Relaxed structures: Ag2ClBr

One point defect at a time was put into strained Ag2ClBr: Cl vacancy; Br vacancy; Ag interstitial. The perfect cell has 28 atoms. Its lattice was held, and the atoms relaxed.

Ag2ClBr (R-3m), under -1.5% of biaxial strain in the (0001) plane ({111} on the underlying cubic axes), relaxed in PBE (VASP):
{"group": "R-3m", "cell": {"a": 3.993, "c": 20.195}, "sites": [["Ag", "6c", 0, 0, 0.2529], ["Br", "3b", 0, 0, 0.5], ["Cl", "3a", 0, 0, 0]]}

A neutral Cl vacancy in Ag2ClBr (R-3m), under -1.5% of biaxial strain in the (0001) plane ({111} on the underlying cubic axes), 28-atom cell, relaxed in PBE (VASP):
{"group": "R-3", "cell": {"a": 10.565, "c": 20.195}, "sites": [["Ag", "6c", 0, 0, 0.2438], ["Ag", "18f", 0.0548, 0.7784, 0.9192], ["Ag", "18f", 0.0656, 0.82, 0.4157], ["Br", "3b", 0, 0, 0.5], ["Br", "18f", 0.0541, 0.8206, 0.1502], ["Cl", "18f", 0.045, 0.8133, 0.6704]]}

A neutral Br vacancy in Ag2ClBr (R-3m), under -1.5% of biaxial strain in the (0001) plane ({111} on the underlying cubic axes), 28-atom cell, relaxed in PBE (VASP):
{"group": "R-3", "cell": {"a": 10.565, "c": 20.195}, "sites": [["Ag", "6c", 0, 0, 0.2526], ["Ag", "18f", 0.0335, 0.7996, 0.4214], ["Ag", "18f", 0.0393, 0.5683, 0.5668], ["Br", "18f", 0.05, 0.8049, 0.6641], ["Cl", "3b", 0, 0, 0.5], ["Cl", "18f", 0.0985, 0.5681, 0.8287]]}

A neutral Ag interstitial in Ag2ClBr (R-3m), under -1.5% of biaxial strain in the (0001) plane ({111} on the underlying cubic axes), 28-atom cell, relaxed in PBE (VASP):
29
Lattice="-5.9898 1.1527 -6.7316 3.9932 4.6109 -6.7316 1.9966 -5.7637 -6.7316" pbc="T T T"
Ag -0.002 0.121 -15.053
Cl 1.903 -1.22 -13.723
Cl -2.056 -1.062 -13.486
Cl -0.063 2.425 -13.443
Ag -0.077 -2.379 -11.958
Ag -4.039 -2.122 -11.853
Ag -1.958 1.184 -11.899
Ag 1.938 1.276 -11.89
Ag -0.083 4.613 -11.785
Ag 2.708 -1.463 -11.308
Br 0.049 -0.075 -10.251
Br -1.998 -3.445 -10.201
Br -3.849 0.066 -10.124
Br 1.975 3.421 -10.062
Br 2.004 -3.705 -10.049
Br 4.154 0.267 -9.908
Br -2.009 3.471 -9.886
Ag -0.137 -4.591 -8.417
Ag 1.971 -1.314 -8.422
Ag -1.983 -1.132 -8.419
Ag -0.067 2.139 -8.391
Ag 4.084 2.627 -8.345
Ag -3.986 2.302 -8.25
Cl -0.186 -2.333 -6.805
Cl 1.668 0.875 -6.846
Cl 1.87 -5.437 -6.726
Cl -2.114 1.102 -6.686
Ag 3.024 2.719 -5.647
Ag -0.091 -0.16 -5.096
